Relaxed structures: CaSn2Te3

In CaSn2Te3, every Sn atom was replaced by Ge or Pb. Each began in the structure of CaSn2Te3, and the atoms and the lattice relaxed within its symmetry.

CaSn2Te3 (Immm), relaxed in r2SCAN (VASP):
{"group": "Immm", "cell": {"a": 4.522, "b": 6.375, "c": 13.619}, "sites": [["Ca", "2a", 0, 0, 0], ["Sn", "4i", 0, 0, 0.334], ["Te", "2d", 0, 0.5, 0], ["Te", "4j", 0, 0.5, 0.333]]}

CaSn2Te3 (Immm), relaxed in LDA (SIESTA):
{"group": "Immm", "cell": {"a": 4.439, "b": 6.267, "c": 13.38}, "sites": [["Ca", "2a", 0, 0, 0], ["Sn", "4i", 0, 0, 0.3338], ["Te", "2d", 0, 0.5, 0], ["Te", "4j", 0, 0.5, 0.3343]]}

CaPb2Te3 (Immm), relaxed in LDA (SIESTA):
{"group": "Immm", "cell": {"a": 4.499, "b": 6.364, "c": 13.535}, "sites": [["Ca", "2a", 0, 0, 0], ["Pb", "4i", 0, 0, 0.3324], ["Te", "2d", 0, 0.5, 0], ["Te", "4j", 0, 0.5, 0.3381]]}

CaPb2Te3 (Immm), held on the lattice of CaSn2Te3, relaxed in r2SCAN (VASP):
{"group": "Immm", "cell": {"a": 4.522, "b": 6.375, "c": 13.618}, "sites": [["Ca", "2a", 0, 0, 0], ["Pb", "4i", 0, 0, 0.3325], ["Te", "2d", 0, 0.5, 0], ["Te", "4j", 0, 0.5, 0.3375]]}

CaPb2Te3 (Immm), held on the lattice of CaSn2Te3, relaxed in PBEsol (VASP):
{"group": "Immm", "cell": {"a": 4.46, "b": 6.293, "c": 13.449}, "sites": [["Ca", "2a", 0, 0, 0], ["Pb", "4i", 0, 0, 0.3325], ["Te", "2d", 0, 0.5, 0], ["Te", "4j", 0, 0.5, 0.3373]]}
